Monoclinic CoAl2 from first principles

The starting structure is that of Al (Fm-3m), with 1/3 of the Al replaced by Co in one ordered arrangement.

How was it computed?
GPAW relaxed the cell in PBE, with GPAW's PBE PAW data sets, plane waves to 650 eV, Gaussian smearing of 0.1 eV. A copy was also relaxed with the machine-learned potential MACE-MPA-0.

Computing times, on virtual CPUs of a shared server
Method | k-points | One run
PBE (GPAW) | 9×14×6 | 2.1 min on 8 CPUs
MACE-MPA-0 | n/a | under 1 s on 1 CPU
One run is the wall time to compute the 6-atom cell from scratch, at fixed geometry with those k-points, plus any analysis of its bands, orbitals and charges, which differs between methods.

The density of states is a broadened average over interpolated bands, and can be 20% or more from the value at the Fermi level itself. The properties listed below are for a state with no moment on Co.

What does the calculation predict?
Method | Formation energy (eV/atom) | Volume per atom (Å³) | Bulk modulus (GPa) | Density of states at E_F (states/eV per atom)
PBE | −0.322 | 13.15 | n/a | 0.54
MACE-MPA-0 | −0.340 | 13.01 | 141 | n/a

It has no band gap in PBE, and the states at the Fermi level are mainly Co d. The force field EAM has no result, as it relaxes the parent to another structure.

What is known of its stability?
At 0 K, MACE-MPA-0 finds no imaginary vibration in a supercell of 24 atoms.

Where are the atoms?
The crystal is monoclinic (P2/m). Its primitive cell in extended XYZ format, in Å:
6
Lattice="-4.4119 0 -0.2944 0 -2.8132 0 0.416 0 6.387" pbc="T T T"
Al 0 0 0
Al -0.851 -1.407 2.271
Al -2.206 -1.407 -0.147
Al -3.145 -1.407 3.822
Co -0.914 0 4.308
Co -3.082 0 1.785